Computed properties of CaZrO3 (P3m1)

The starting structure is that of Pr2O3 (P-3m1), with Pr replaced by equal parts of Ca and Zr in one ordered arrangement.

The geometry is from LDA (VASP, 520 eV cutoff) under symmetry constraints. Single-point runs followed with the hybrid HSE06@PBE (GPAW) and LAK (VASP). Values from the machine-learned potential MACE-MPA-0 follow a separate relaxation.

Computing times, on virtual CPUs of a shared server
Method | k-points | One run
LDA (VASP) | 8×8×4 | not given
LAK (VASP) | 8×8×4 | not given
HSE06@PBE (GPAW) | 4×4×3 | 38 s on 2 CPUs
MACE-MPA-0 | n/a | under 1 s on 1 CPU
One run is the wall time to compute the 5-atom cell from scratch, at fixed geometry with those k-points, plus any analysis of its bands, orbitals and charges, which differs between methods.

The HSE06@PBE k-mesh misses a band edge, which was reached by a step of 0.50 eV along the LDA bands.

The crystal is trigonal, P3m1 (No. 156), with a = 3.526 Å, c = 5.599 Å. Its sites are O 1b (1/3, 2/3, 0.387), 1a (0, 0, 0.677), 1c (2/3, 1/3, 0.961); Ca 1a (0, 0, 0.234); Zr 1b (1/3, 2/3, 0.740). Ca has 7 O at 2.21 to 2.55 Å; Zr has 7 O at 1.98 to 2.38 Å.

At 0 K, LDA finds no imaginary vibration at the zone centre, though MACE-MPA-0 finds it unstable against strain.

Property | Method and value
Band gap (eV) | LDA gives 3.56, HSE06@PBE gives 5.54, LAK gives 4.24
Formation energy (eV/atom) | LDA gives −3.616, MACE-MPA-0 gives −3.264
Volume per atom (Å³) | LDA gives 12.05, MACE-MPA-0 gives 12.97
Mean static permittivity | LDA gives 17.7
Bulk modulus (GPa) | LDA gives 158
Mean electronic permittivity | LDA gives 4.67
Shear modulus (GPa) | LDA gives 48
Debye temperature from elasticity (K) | LDA gives 457
Highest TO phonon at Γ (cm⁻¹) | LDA gives 630, MACE-MPA-0 gives 590

In LDA the gap is indirect; the valence edge is mainly O p; the conduction edge is mainly Zr d.

A sample of this composition has been made, with a cell that fits Pnma (quoted by Alay-e-Abbas et al., 2017).